Relaxed structures: Sr2Zr2Ni3O8

In Sr2Zr2Ni3O8, every Sr atom was replaced by Ca, Ba or Pb. Each began in the structure of Sr2Zr2Ni3O8, and the atoms and the lattice relaxed within its symmetry.

Ca2Zr2Ni3O8 (I4/mmm), held on the lattice of Sr2Zr2Ni3O8, relaxed in PBEsol (VASP):
{"group": "I4/mmm", "cell": {"a": 3.804, "c": 25.998}, "sites": [["Ca", "4e", 0, 0, 0.2905], ["Ni", "2a", 0, 0, 0], ["Ni", "4e", 0, 0, 0.1002], ["O", "4c", 0, 0.5, 0], ["O", "4d", 0, 0.5, 0.25], ["O", "8g", 0, 0.5, 0.1054], ["Zr", "4e", 0, 0, 0.4369]]}
